Relaxed structures: LaYNb2O8

The amount of Zr in LaYNb2O8 was varied, by putting it in place of one Nb atom (site 2 of 2) in cells of 60 and 24 atoms. In each cell the atoms and the lattice relaxed.

LaYNb2O8 (C2), relaxed in r2SCAN:
{"group": "C2", "cell": {"a": 7.224, "b": 11.262, "c": 5.161, "beta": 131.4}, "sites": [["La", "2b", 0, 0.6294, 0.5], ["Nb", "2a", 0, 0.8933, 0], ["Nb", "2b", 0, 0.1058, 0.5], ["O", "4c", 0.1433, 0.2099, 0.3973], ["O", "4c", 0.1651, 0.7953, 0.9238], ["O", "4c", 0.2397, 0.9644, 0.4466], ["O", "4c", 0.2448, 0.0304, 0.9371], ["Y", "2a", 0, 0.3714, 0]]}

Zr substituting for Nb (site 2 of 2) in LaYNb2O8 (C2), 10% Zr, spin-polarized, relaxed in r2SCAN:
{"group": "C2", "cell": {"a": 16.766, "b": 11.246, "c": 11.317, "beta": 132.32}, "sites": [["La", "2b", 0, 0.2787, 0.5], ["La", "4c", 0.1, 0.7807, 0.2981], ["La", "4c", 0.1994, 0.2789, 0.0986], ["Nb", "2a", 0, 0.0453, 0], ["Nb", "4c", 0.1007, 0.2562, 0.3009], ["Nb", "4c", 0.1013, 0.5457, 0.799], ["Nb", "4c", 0.1992, 0.0429, 0.5987], ["Nb", "4c", 0.2006, 0.753, 0.1003], ["O", "4c", 0.01, 0.8678, 0.3764], ["O", "4c", 0.0182, 0.9461, 0.8902], ["O", "4c", 0.0359, 0.1813, 0.8643], ["O", "4c", 0.0367, 0.6176, 0.3751], ["O", "4c", 0.0629, 0.6811, 0.9359], ["O", "4c", 0.0636, 0.1161, 0.4265], ["O", "4c", 0.0824, 0.4478, 0.9106], ["O", "4c", 0.0927, 0.3606, 0.4198], ["O", "4c", 0.1082, 0.3607, 0.1811], ["O", "4c", 0.1178, 0.4416, 0.6906], ["O", "4c", 0.1369, 0.1156, 0.1728], ["O", "4c", 0.1433, 0.6724, 0.6792], ["O", "4c", 0.1628, 0.1781, 0.7322], ["O", "4c", 0.1641, 0.6133, 0.228], ["O", "4c", 0.1792, 0.9417, 0.7062], ["O", "4c", 0.1931, 0.8592, 0.2187], ["O", "4c", 0.2067, 0.8586, 0.9797], ["O", "4c", 0.218, 0.9464, 0.487], ["O", "4c", 0.2372, 0.1817, 0.465], ["O", "4c", 0.238, 0.6142, 0.9783], ["Y", "2a", 0, 0.5208, 0], ["Y", "4c", 0.0984, 0.0211, 0.7987], ["Y", "4c", 0.2004, 0.5223, 0.6034], ["Zr", "2b", 0, 0.7502, 0.5]]}

Zr substituting for Nb (site 2 of 2) in LaYNb2O8 (C2), 10% Zr, spin-polarized, relaxed in PBEsol:
{"group": "C2", "cell": {"a": 16.634, "b": 11.152, "c": 11.168, "beta": 131.85}, "sites": [["La", "2b", 0, 0.2793, 0.5], ["La", "4c", 0.0997, 0.7821, 0.2983], ["La", "4c", 0.1995, 0.2797, 0.0986], ["Nb", "2a", 0, 0.049, 0], ["Nb", "4c", 0.1005, 0.5486, 0.7983], ["Nb", "4c", 0.1008, 0.2529, 0.3011], ["Nb", "4c", 0.1992, 0.0456, 0.5989], ["Nb", "4c", 0.2006, 0.7495, 0.1006], ["O", "4c", 0.0095, 0.868, 0.3746], ["O", "4c", 0.0185, 0.9454, 0.8915], ["O", "4c", 0.0372, 0.1798, 0.8698], ["O", "4c", 0.0388, 0.6174, 0.3782], ["O", "4c", 0.0616, 0.6799, 0.9311], ["O", "4c", 0.0627, 0.118, 0.4219], ["O", "4c", 0.0827, 0.4468, 0.9112], ["O", "4c", 0.0927, 0.3607, 0.4196], ["O", "4c", 0.1076, 0.3607, 0.1805], ["O", "4c", 0.1169, 0.4416, 0.6895], ["O", "4c", 0.1384, 0.1169, 0.1779], ["O", "4c", 0.1434, 0.6723, 0.6824], ["O", "4c", 0.1612, 0.1765, 0.7273], ["O", "4c", 0.1633, 0.6147, 0.2234], ["O", "4c", 0.1798, 0.9411, 0.707], ["O", "4c", 0.1944, 0.8592, 0.2203], ["O", "4c", 0.2072, 0.8589, 0.981], ["O", "4c", 0.2187, 0.9463, 0.4879], ["O", "4c", 0.2386, 0.6158, 0.9821], ["O", "4c", 0.2387, 0.1809, 0.4699], ["Y", "2a", 0, 0.5199, 0], ["Y", "4c", 0.098, 0.019, 0.7982], ["Y", "4c", 0.1997, 0.5216, 0.6023], ["Zr", "2b", 0, 0.7516, 0.5]]}

Zr substituting for Nb (site 2 of 2) in LaYNb2O8 (C2), 25% Zr, spin-polarized, relaxed in r2SCAN:
24
Lattice="0.2238 -5.6082 3.8964 0.2238 5.6082 3.8964 -7.2469 0 0.0405" pbc="T T T"
O -6.257 -0.387 0.814
Nb -0.85 1.175 0.979
O -2.69 -0.387 1.185
O -1.121 -2.261 2.673
O -0.548 0.38 2.701
O -4.731 3.234 2.692
Y -6.188 -1.438 2.949
Nb -2.599 -1.181 2.935
Y -2.535 4.17 2.947
O -4.489 0.227 3.091
O -3.992 -2.374 3.203
O -0.355 3.347 3.182
O -6.489 -3.253 4.491
O -2.79 2.447 4.478
O -2.386 -0.367 4.672
La -4.25 -4.202 4.896
Zr -4.25 1.119 4.896
La -0.626 1.501 4.876
O -6.113 -0.367 5.12
O -2.01 -3.253 5.3
O -5.709 2.447 5.313
O -4.01 0.227 6.7
Nb -5.9 -1.181 6.857
O -0.704 0.38 7.05

Zr substituting for Nb (site 2 of 2) in LaYNb2O8 (C2), 25% Zr, spin-polarized, relaxed in PBEsol:
24
Lattice="0.2289 -5.5646 3.8866 0.2289 5.5646 3.8866 -7.1632 0 0.0262" pbc="T T T"
O -6.205 -0.36 0.819
Nb -0.838 1.131 0.975
O -2.635 -0.36 1.157
O -1.106 -2.261 2.664
O -0.574 0.35 2.717
O -4.668 3.212 2.667
Y -6.111 -1.443 2.928
Nb -2.558 -1.145 2.925
Y -2.499 4.121 2.935
O -4.415 0.229 3.059
O -3.943 -2.352 3.195
O -0.342 3.304 3.173
O -2.741 2.429 4.448
O -6.408 -3.225 4.472
O -2.358 -0.366 4.678
La -4.191 -4.157 4.875
Zr -4.191 1.124 4.875
La -0.609 1.494 4.861
O -6.024 -0.366 5.071
O -1.974 -3.225 5.277
O -5.641 2.429 5.301
O -3.967 0.229 6.69
Nb -5.824 -1.145 6.824
O -0.645 0.35 7.006
